Relaxed structures: TaNi3

A uniaxial stress strained TaNi3 along [010]. Positive strain is tensile. The atoms and the rest of the lattice relaxed, so that the only stress is the imposed one.

TaNi3 (Pmmn), -1.2% uniaxial strain along [010], relaxed in PBE (VASP):
{"group": "Pmmn", "origin": 2, "cell": {"a": 4.261, "b": 5.053, "c": 4.57}, "sites": [["Ni", "2b", 0.25, 0.75, 0.6799], ["Ni", "4e", 0.25, 0.0002, 0.158], ["Ta", "2a", 0.25, 0.25, 0.6497]]}

TaNi3 (Pmmn), -2.4% uniaxial strain along [010], relaxed in PBE (VASP):
{"group": "Pmmn", "origin": 2, "cell": {"a": 4.271, "b": 4.992, "c": 4.59}, "sites": [["Ni", "2b", 0.25, 0.75, 0.6798], ["Ni", "4e", 0.25, 0.0001, 0.1569], ["Ta", "2a", 0.25, 0.25, 0.6481]]}

TaNi3 (Pmmn), -3.6% uniaxial strain along [010], relaxed in PBE (VASP):
{"group": "Pmmn", "origin": 2, "cell": {"a": 4.28, "b": 4.931, "c": 4.61}, "sites": [["Ni", "2b", 0.25, 0.75, 0.6799], ["Ni", "4e", 0.25, 0.5001, 0.1559], ["Ta", "2a", 0.25, 0.25, 0.6465]]}

TaNi3 (Pmmn), -3.6% uniaxial strain along [010], other dimensions held, relaxed in PBE (VASP):
{"group": "Pmmn", "origin": 2, "cell": {"a": 4.251, "b": 4.931, "c": 4.551}, "sites": [["Ni", "2b", 0.25, 0.75, 0.68], ["Ni", "4e", 0.25, 0.5001, 0.1564], ["Ta", "2a", 0.25, 0.25, 0.648]]}
